Relaxed structures: Al2PCl2Br

In Al2PCl2Br, one Al atom in 8 (next to 2 Br, 1 Cl and 1 P) was replaced by Ti, Zr or Pb. All runs used one cell of 24 atoms, in which the atoms and the lattice relaxed.

Ti substituting for Al (next to 2 Br, 1 Cl and 1 P) in Al2PCl2Br (P2/m), 1 in 8, spin-polarized, relaxed in PBE+D3(BJ):
24
Lattice="0 -7.5074 0 -1.2109 -3.7537 -6.5966 12.8139 0 0.0385" pbc="T T T"
Br 6.84 -9.37 -5.597
Br 6.84 -5.645 -5.597
P 10.23 -7.507 -5.473
P 10.215 -3.754 -5.339
Al 8.086 -7.507 -4.634
Cl 0.508 -9.373 -4.459
Cl 0.508 -5.642 -4.459
Ti 8.058 -3.754 -4.394
Al 11.021 -9.344 -4.347
Al 11.021 -5.671 -4.347
Cl 3.825 -7.507 -4.153
Cl 3.876 -3.754 -4.151
Cl 7.731 -7.507 -2.536
Al 0.579 -5.638 -2.165
Cl 7.91 -3.754 -2.192
Al 0.579 -1.869 -2.165
Al 3.465 -7.507 -2.066
Cl 11.093 -5.667 -2.054
Al 3.467 -3.754 -2.071
Cl 11.093 -1.841 -2.054
P 1.395 -7.507 -1.095
Br 4.752 -5.629 -1.113
P 1.391 -3.754 -1.119
Br 4.752 -1.878 -1.113

Zr substituting for Al (next to 2 Br, 1 Cl and 1 P) in Al2PCl2Br (P2/m), 1 in 8, spin-polarized, relaxed in PBE+D3(BJ):
24
Lattice="0 -7.5524 0 -1.3025 -3.7762 -6.8083 12.5134 0 0.2707" pbc="T T T"
Br 6.612 -9.305 -5.877
Br 6.612 -5.8 -5.877
P 10.066 -7.552 -5.497
P 9.694 -3.776 -5.139
Al 7.913 -7.552 -4.786
Cl 0.503 -9.438 -4.581
Cl 0.503 -5.666 -4.581
Al 10.674 -9.445 -4.325
Al 10.674 -5.66 -4.325
Zr 7.311 -3.776 -4.281
Cl 3.798 -7.552 -3.982
Cl 4.367 -3.776 -3.951
Cl 7.359 -7.552 -2.722
Al 0.498 -5.69 -2.294
Al 0.498 -1.862 -2.294
Cl 10.727 -5.704 -2
Al 3.5 -3.776 -1.956
Cl 7.52 -3.776 -1.954
Cl 10.727 -1.848 -2
Al 3.313 -7.552 -1.919
P 1.33 -3.776 -1.296
P 1.188 -7.552 -1.112
Br 4.572 -5.697 -0.852
Br 4.572 -1.855 -0.852
